BaVCr2O7 (Pmmn)

The starting structure is that of SrV3O7 (Pmmn), with the V on one of its sites replaced by Cr, and Sr replaced by Ba.

Method
VASP relaxed the atoms and the lattice in PBE+U, with PBE PAW potentials (O, V_pv, Cr_pv, Ba_sv_GW), a 520 eV cutoff, Gaussian smearing of 0.05 eV, U = 3.25 eV on V d, U = 3.7 eV on Cr d and 4×2×4 k-points along the computed cell's own vectors. r2SCAN was run once at that geometry, with no U, from the same starting spins. Its potential for Cr has the 3p shell in the core. The spins are collinear and spin–orbit coupling is left out, so no moment has an orbital part. An atom's moment is the part within a sphere round it, so the atoms' moments needn't add up to the cell's. In a test, such moments on V to Ni lay typically 0.2 to 0.4 μB from measured ordered moments. In a test, a search of spin orders like the one below ended with antiparallel spins for three in four known antiferromagnets, and with parallel ones for seven in eight ferromagnets.

Computing times, on virtual CPUs of a shared server
Method | k-points | Work | Runs | Total CPU time
PBE+U (VASP) | 4×2×4 | 1 cell of 22 atoms, relaxed | 9 | 7 h
r2SCAN (VASP) | 4×2×4 | 1 cell of 22 atoms, fixed geometry | 1 | 1.9 h
A total includes any relaxation, mostly from another method's geometry, and further runs for band edges, spin states, other properties or references, whose cells and meshes can differ.

A machine-learned potential finds that the relaxed structure, once disturbed, distorts and gains about 13 meV per atom or more. The PBE+U formation energy is against the pure elements, each relaxed by the same method but with no U on V or Cr. It includes the fitted corrections of Wang et al. (2021) that the Materials Project uses: −0.687 eV for each O, −1.700 eV for each V and −1.999 eV for each Cr. In a test on known compounds, such values lay typically 0.05 eV per atom from measured enthalpies, and over 0.18 in one case of ten. It doesn't show whether the crystal is stable against other compounds.

Structure
The crystal is orthorhombic, Pmmn (No. 59, origin choice 1), with a = 5.424 Å, b = 10.601 Å, c = 5.929 Å. These and the sites are of the conventional cell, and the computed one has 22 atoms.

Element | Site | Position | Spin moment in PBE+U (μB) | Spin moment in r2SCAN (μB)
O | 2b | 0, 1/2, 0.3623 | 0.09 | 0.10
O | 4e | 0, 0.2038, 0.6313 | −0.11 | −0.11
O | 8g | 0.2638, 0.1301, 0.0362 | −0.03 | −0.02
V | 2b | 0, 1/2, 0.0823 | −0.99 | −0.91
Cr | 4e | 0, 0.2348, 0.9077 | 2.10 | 2.01
Ba | 2a | 0, 0, 0.3889 | 0.00 | 0.00

Results
Net spin moment of the 22-atom cell: PBE+U gives 6.00 μB, r2SCAN gives 6.00 μB
Formation energy: PBE+U gives −2.337 eV/atom
Volume: PBE+U gives 15.50 Å³ per atom

In PBE+U the state given has antiparallel spins that don't cancel, and a gap at the computed k-points. Its spins started with sizes of 3 μB on V and 4 μB on Cr. The crystal was first relaxed from a start with parallel spins, and two other patterns of signs were then tried at that geometry. The lower lay 97 meV per atom of Cr or V below the first state, so it was relaxed in its turn and is the one given. The first had parallel spins, with a net moment of 10.00 μB for this cell. An order that wasn't tried may lie lower. The relaxation kept the symmetry of the atoms and their starting spins. Any distortions of under 0.02 Å were then averaged out.